Relaxed structures: YPd2ZnGa2

Films of YPd2ZnGa2 were cut with (10-10) or (11-20) faces. Each has the bulk's composition, and bare surfaces. Indices refer to the conventional cell of the ordered crystal (P-3m1). The in-plane lattice was held at the bulk's, and all atoms relaxed.

The (10-10) surface of YPd2ZnGa2 (P-3m1), 11.0 Å film, relaxed in r2SCAN:
18
Lattice="4.2669 0 0 0 6.6887 0 0 0 22.818" pbc="T T F"
Ga 0 4.742 6.481
Pd 0 2.21 6.615
Zn 2.133 3.4 7.606
Y 2.133 0.064 7.694
Ga 0 1.811 8.988
Pd 0 4.444 9.006
Ga 2.133 4.963 10.134
Pd 2.133 2.325 10.215
Y 0 0 11.409
Zn 0 3.344 11.409
Pd 2.133 4.364 12.603
Ga 2.133 1.726 12.684
Pd 0 2.244 13.812
Ga 0 4.878 13.83
Y 2.133 6.625 15.124
Zn 2.133 3.289 15.212
Pd 0 4.479 16.203
Ga 0 1.947 16.337

The (10-10) surface of YPd2ZnGa2 (P-3m1), 11.0 Å film, relaxed in PBEsol:
18
Lattice="4.2513 0 0 0 6.563 0 0 0 22.818" pbc="T T F"
Ga 0 4.604 6.469
Pd 0 2.075 6.616
Zn 2.126 3.293 7.605
Y 2.126 0.03 7.692
Ga 0 1.731 8.997
Pd 0 4.353 9.009
Pd 2.126 2.282 10.203
Ga 2.126 4.898 10.151
Y 0 0 11.409
Zn 0 3.282 11.409
Pd 2.126 4.281 12.615
Ga 2.126 1.665 12.667
Pd 0 2.211 13.809
Ga 0 4.832 13.821
Y 2.126 6.533 15.126
Zn 2.126 3.27 15.213
Pd 0 4.488 16.202
Ga 0 1.959 16.349
